Relaxed structures: HgV2P4O14

Biaxial strain was applied to HgV2P4O14 in the (010) plane. Positive strain is tensile. The atoms and the rest of the lattice relaxed, so that the only stress is the imposed one.

HgV2P4O14 (P-1), spin-polarized, relaxed in r2SCAN (VASP):
{"group": "P-1", "cell": {"a": 4.836, "b": 6.935, "c": 8.052, "alpha": 92.73, "beta": 92.85, "gamma": 106.39}, "sites": [["Hg", "1a", 0, 0, 0], ["O", "2i", 0.1196, 0.8162, 0.6565], ["O", "2i", 0.1254, 0.311, 0.087], ["O", "2i", 0.1766, 0.892, 0.308], ["O", "2i", 0.1999, 0.5367, 0.3465], ["O", "2i", 0.2818, 0.5611, 0.8118], ["O", "2i", 0.3759, 0.1908, 0.5636], ["O", "2i", 0.4742, 0.7444, 0.1268], ["P", "2i", 0.0339, 0.6381, 0.7573], ["P", "2i", 0.3804, 0.7602, 0.3052], ["V", "1b", 0, 0, 0.5], ["V", "1e", 0.5, 0.5, 0]]}

HgV2P4O14 (P-1), spin-polarized, relaxed in AM05 (SIESTA) (doubtful):
{"group": "P-1", "cell": {"a": 4.777, "b": 7.042, "c": 7.858, "alpha": 90.79, "beta": 92.27, "gamma": 105.42}, "sites": [["Hg", "1a", 0, 0, 0], ["O", "2i", 0.0982, 0.8052, 0.6467], ["O", "2i", 0.141, 0.3476, 0.0862], ["O", "2i", 0.1818, 0.9056, 0.3059], ["O", "2i", 0.2023, 0.5492, 0.3625], ["O", "2i", 0.2926, 0.5509, 0.7979], ["O", "2i", 0.3629, 0.1816, 0.5672], ["O", "2i", 0.4684, 0.7455, 0.1143], ["P", "2i", 0.0236, 0.6207, 0.7512], ["P", "2i", 0.3838, 0.7664, 0.3011], ["V", "1b", 0, 0, 0.5], ["V", "1e", 0.5, 0.5, 0]]}

HgV2P4O14 (P-1), -1% biaxial strain in the (010) plane, spin-polarized, relaxed in r2SCAN (VASP):
{"group": "P-1", "cell": {"a": 4.782, "b": 6.992, "c": 7.965, "alpha": 92.62, "beta": 92.81, "gamma": 106.83}, "sites": [["Hg", "1a", 0, 0, 0], ["O", "2i", 0.1131, 0.315, 0.0811], ["O", "2i", 0.1195, 0.8189, 0.6578], ["O", "2i", 0.1709, 0.8892, 0.3049], ["O", "2i", 0.194, 0.5365, 0.346], ["O", "2i", 0.2993, 0.5679, 0.8059], ["O", "2i", 0.3812, 0.1906, 0.5593], ["O", "2i", 0.4792, 0.7451, 0.1264], ["P", "2i", 0.0413, 0.6397, 0.7579], ["P", "2i", 0.3771, 0.7591, 0.3049], ["V", "1b", 0, 0, 0.5], ["V", "1e", 0.5, 0.5, 0]]}

HgV2P4O14 (P-1), -1% biaxial strain in the (010) plane, spin-polarized, relaxed in PBE (VASP) (doubtful):
{"group": "P-1", "cell": {"a": 4.806, "b": 7.161, "c": 8.057, "alpha": 90.83, "beta": 93.8, "gamma": 104.0}, "sites": [["Hg", "1a", 0, 0, 0], ["O", "2i", 0.0853, 0.7969, 0.6479], ["O", "2i", 0.1775, 0.3449, 0.1025], ["O", "2i", 0.181, 0.8968, 0.3165], ["O", "2i", 0.2148, 0.549, 0.3654], ["O", "2i", 0.2545, 0.5432, 0.8116], ["O", "2i", 0.3557, 0.1789, 0.5715], ["O", "2i", 0.4517, 0.7345, 0.124], ["P", "2i", 0.0018, 0.3805, 0.2506], ["P", "2i", 0.3821, 0.7605, 0.3052], ["V", "1b", 0, 0, 0.5], ["V", "1e", 0.5, 0.5, 0]]}

HgV2P4O14 (P-1), -1% biaxial strain in the (010) plane, spin-polarized, relaxed in AM05 (SIESTA) (doubtful):
{"group": "P-1", "cell": {"a": 4.725, "b": 7.11, "c": 7.768, "alpha": 90.87, "beta": 92.27, "gamma": 105.76}, "sites": [["Hg", "1a", 0, 0, 0], ["O", "2i", 0.0996, 0.8092, 0.6504], ["O", "2i", 0.13, 0.3511, 0.0801], ["O", "2i", 0.1734, 0.8992, 0.3038], ["O", "2i", 0.1972, 0.5466, 0.3632], ["O", "2i", 0.3071, 0.5573, 0.793], ["O", "2i", 0.3692, 0.1824, 0.5614], ["O", "2i", 0.4718, 0.7435, 0.1149], ["P", "2i", 0.0306, 0.6233, 0.752], ["P", "2i", 0.3795, 0.763, 0.3023], ["V", "1b", 0, 0, 0.5], ["V", "1e", 0.5, 0.5, 0]]}

HgV2P4O14 (P-1), -2% biaxial strain in the (010) plane, spin-polarized, relaxed in r2SCAN (VASP):
{"group": "P-1", "cell": {"a": 4.735, "b": 7.041, "c": 7.886, "alpha": 92.45, "beta": 92.79, "gamma": 107.06}, "sites": [["Hg", "1a", 0, 0, 0], ["O", "2i", 0.1046, 0.3189, 0.0769], ["O", "2i", 0.1181, 0.8196, 0.6583], ["O", "2i", 0.1664, 0.8877, 0.3017], ["O", "2i", 0.19, 0.5372, 0.346], ["O", "2i", 0.3123, 0.5722, 0.8012], ["O", "2i", 0.3852, 0.1898, 0.5562], ["O", "2i", 0.4833, 0.7458, 0.1255], ["P", "2i", 0.0462, 0.6399, 0.7581], ["P", "2i", 0.3746, 0.7587, 0.3043], ["V", "1b", 0, 0, 0.5], ["V", "1e", 0.5, 0.5, 0]]}

HgV2P4O14 (P-1), -2% biaxial strain in the (010) plane, spin-polarized, relaxed in PBE (VASP) (doubtful):
{"group": "P-1", "cell": {"a": 4.758, "b": 7.229, "c": 7.977, "alpha": 90.98, "beta": 93.78, "gamma": 104.37}, "sites": [["Hg", "1a", 0, 0, 0], ["O", "2i", 0.085, 0.7994, 0.6496], ["O", "2i", 0.1623, 0.349, 0.0954], ["O", "2i", 0.1723, 0.8916, 0.3137], ["O", "2i", 0.2104, 0.5477, 0.3655], ["O", "2i", 0.2712, 0.549, 0.8051], ["O", "2i", 0.3624, 0.1782, 0.5668], ["O", "2i", 0.4545, 0.7334, 0.1236], ["P", "2i", 0.0059, 0.6211, 0.7496], ["P", "2i", 0.3777, 0.7584, 0.3053], ["V", "1b", 0, 0, 0.5], ["V", "1e", 0.5, 0.5, 0]]}

HgV2P4O14 (P-1), -2% biaxial strain in the (010) plane, spin-polarized, relaxed in AM05 (SIESTA) (doubtful):
{"group": "P-1", "cell": {"a": 4.678, "b": 7.166, "c": 7.691, "alpha": 90.99, "beta": 92.25, "gamma": 106.1}, "sites": [["Hg", "1a", 0, 0, 0], ["O", "2i", 0.1003, 0.8126, 0.6533], ["O", "2i", 0.121, 0.3524, 0.0752], ["O", "2i", 0.1652, 0.8931, 0.3021], ["O", "2i", 0.1943, 0.544, 0.3638], ["O", "2i", 0.3181, 0.5627, 0.7891], ["O", "2i", 0.3752, 0.1822, 0.5558], ["O", "2i", 0.4757, 0.7422, 0.1158], ["P", "2i", 0.0361, 0.6258, 0.7527], ["P", "2i", 0.3756, 0.7601, 0.3034], ["V", "1b", 0, 0, 0.5], ["V", "1e", 0.5, 0.5, 0]]}

HgV2P4O14 (P-1), -3% biaxial strain in the (010) plane, spin-polarized, relaxed in r2SCAN (VASP):
{"group": "P-1", "cell": {"a": 4.689, "b": 7.09, "c": 7.802, "alpha": 91.82, "beta": 92.76, "gamma": 107.06}, "sites": [["Hg", "1a", 0, 0, 0], ["O", "2i", 0.0984, 0.3261, 0.0749], ["O", "2i", 0.1089, 0.8131, 0.6531], ["O", "2i", 0.1643, 0.8918, 0.2939], ["O", "2i", 0.1869, 0.5435, 0.3449], ["O", "2i", 0.3239, 0.5741, 0.7953], ["O", "2i", 0.3896, 0.184, 0.5567], ["O", "2i", 0.4891, 0.7489, 0.1213], ["P", "2i", 0.0477, 0.6358, 0.757], ["P", "2i", 0.3733, 0.7625, 0.3001], ["V", "1b", 0, 0, 0.5], ["V", "1e", 0.5, 0.5, 0]]}

HgV2P4O14 (P-1), -3% biaxial strain in the (010) plane, spin-polarized, relaxed in PBE (VASP) (doubtful):
{"group": "P-1", "cell": {"a": 4.711, "b": 7.286, "c": 7.894, "alpha": 91.08, "beta": 93.72, "gamma": 104.66}, "sites": [["Hg", "1a", 0, 0, 0], ["O", "2i", 0.0854, 0.802, 0.6517], ["O", "2i", 0.1493, 0.3522, 0.0893], ["O", "2i", 0.1642, 0.8869, 0.3112], ["O", "2i", 0.2061, 0.5461, 0.3657], ["O", "2i", 0.286, 0.5544, 0.7995], ["O", "2i", 0.3684, 0.1782, 0.5621], ["O", "2i", 0.4578, 0.7324, 0.1235], ["P", "2i", 0.0129, 0.6228, 0.7499], ["P", "2i", 0.3737, 0.7562, 0.3059], ["V", "1b", 0, 0, 0.5], ["V", "1e", 0.5, 0.5, 0]]}

HgV2P4O14 (P-1), -3% biaxial strain in the (010) plane, spin-polarized, relaxed in AM05 (SIESTA) (doubtful):
{"group": "P-1", "cell": {"a": 4.633, "b": 7.219, "c": 7.61, "alpha": 91.02, "beta": 92.2, "gamma": 106.38}, "sites": [["Hg", "1a", 0, 0, 0], ["O", "2i", 0.1015, 0.8147, 0.6551], ["O", "2i", 0.1136, 0.3531, 0.0713], ["O", "2i", 0.1593, 0.8889, 0.3003], ["O", "2i", 0.192, 0.5423, 0.3643], ["O", "2i", 0.3275, 0.5665, 0.7855], ["O", "2i", 0.3797, 0.1824, 0.5515], ["O", "2i", 0.4793, 0.7415, 0.1158], ["P", "2i", 0.0408, 0.6277, 0.7529], ["P", "2i", 0.3727, 0.758, 0.3041], ["V", "1b", 0, 0, 0.5], ["V", "1e", 0.5, 0.5, 0]]}

HgV2P4O14 (P-1), -3% biaxial strain in the (010) plane, other dimensions held, spin-polarized, relaxed in r2SCAN (VASP):
{"group": "P-1", "cell": {"a": 4.687, "b": 6.925, "c": 7.807, "alpha": 92.71, "beta": 92.76, "gamma": 106.16}, "sites": [["Hg", "1a", 0, 0, 0], ["O", "2i", 0.0995, 0.3235, 0.0749], ["O", "2i", 0.121, 0.8191, 0.6581], ["O", "2i", 0.1644, 0.8931, 0.2985], ["O", "2i", 0.19, 0.5404, 0.3472], ["O", "2i", 0.3198, 0.5668, 0.7947], ["O", "2i", 0.3848, 0.1898, 0.5553], ["O", "2i", 0.4854, 0.7518, 0.1225], ["P", "2i", 0.0491, 0.6365, 0.7569], ["P", "2i", 0.3761, 0.7616, 0.3032], ["V", "1b", 0, 0, 0.5], ["V", "1e", 0.5, 0.5, 0]]}

HgV2P4O14 (P-1), -3% biaxial strain in the (010) plane, other dimensions held, spin-polarized, relaxed in PBE (VASP) (doubtful):
{"group": "P-1", "cell": {"a": 4.711, "b": 7.076, "c": 7.897, "alpha": 90.64, "beta": 93.75, "gamma": 103.19}, "sites": [["Hg", "1a", 0, 0, 0], ["O", "2i", 0.0969, 0.7991, 0.6472], ["O", "2i", 0.1616, 0.346, 0.0972], ["O", "2i", 0.1727, 0.8985, 0.311], ["O", "2i", 0.215, 0.548, 0.3672], ["O", "2i", 0.2691, 0.537, 0.8005], ["O", "2i", 0.3601, 0.1816, 0.5671], ["O", "2i", 0.45, 0.739, 0.1186], ["P", "2i", 0.0062, 0.6183, 0.7472], ["P", "2i", 0.3808, 0.7604, 0.3041], ["V", "1b", 0, 0, 0.5], ["V", "1e", 0.5, 0.5, 0]]}

HgV2P4O14 (P-1), -3% biaxial strain in the (010) plane, other dimensions held, spin-polarized, relaxed in AM05 (SIESTA):
{"group": "P-1", "cell": {"a": 4.631, "b": 7.036, "c": 7.614, "alpha": 90.76, "beta": 92.22, "gamma": 105.06}, "sites": [["Hg", "1a", 0, 0, 0], ["O", "2i", 0.1107, 0.8135, 0.6528], ["O", "2i", 0.1166, 0.3526, 0.0746], ["O", "2i", 0.17, 0.9004, 0.3], ["O", "2i", 0.1956, 0.5452, 0.3644], ["O", "2i", 0.3217, 0.5539, 0.7831], ["O", "2i", 0.3705, 0.1872, 0.5565], ["O", "2i", 0.4754, 0.7482, 0.1106], ["P", "2i", 0.0387, 0.623, 0.7513], ["P", "2i", 0.3801, 0.7617, 0.302], ["V", "1b", 0, 0, 0.5], ["V", "1e", 0.5, 0.5, 0]]}
